Ni4AuSn (C2/m)

Ni4AuSn was modelled from Ni4CuSn (C2/m) by replacing Cu by Au.

Structure relaxed by PBEsol in the program VASP. Relaxed separately: the machine-learned potential SevenNet-0.

Computing times, on virtual CPUs of a shared Intel Xeon server
Method | k-points | One run
PBEsol (VASP) | 12×12×8 | 1.9 min on 4 CPUs
r2SCAN (VASP) | 12×12×8 | 4.4 min on 8 CPUs
v2-sregTM (VASP) | 12×12×8 | 4.1 min on 8 CPUs
SevenNet-0 | n/a | under 1 s on 1 CPU
One run is the wall time to compute the 6-atom cell from scratch, at fixed geometry with those k-points, plus any analysis of its bands, orbitals and charges, which differs between methods.

The properties listed below are for a state with no moment on Ni. The density of states is a broadened average over interpolated bands, and can be 20% or more from the value at the Fermi level itself. A review of the runs doubts the density of states, as the average over energy may be far from the value at the Fermi level itself, and can even change the other way.

The crystal is monoclinic (C2/m). Its primitive cell in extended XYZ format, in Å:
6
Lattice="4.1445 -1.7933 -0.0279 4.1445 1.7933 -0.0279 -1.7161 0 5.2206" pbc="T T T"
Ni 2.439 0 0.84
Ni 4.134 0 4.325
Ni 1.582 0 3.463
Ni 4.991 0 1.702
Au 0 0 0
Sn -0.858 0 2.61

At 0 K, SevenNet-0 finds no imaginary vibration in a supercell of 48 atoms.

Property | PBEsol | SevenNet-0
Formation energy (eV/atom) | −0.084 | −0.058
Volume per atom (Å³) | 12.91 | 13.66
Bulk modulus (GPa) | n/a | 156
Density of states at E_F (states/eV per atom) | 0.93 | n/a

It has no band gap in PBEsol, and the states at the Fermi level are mainly Ni d.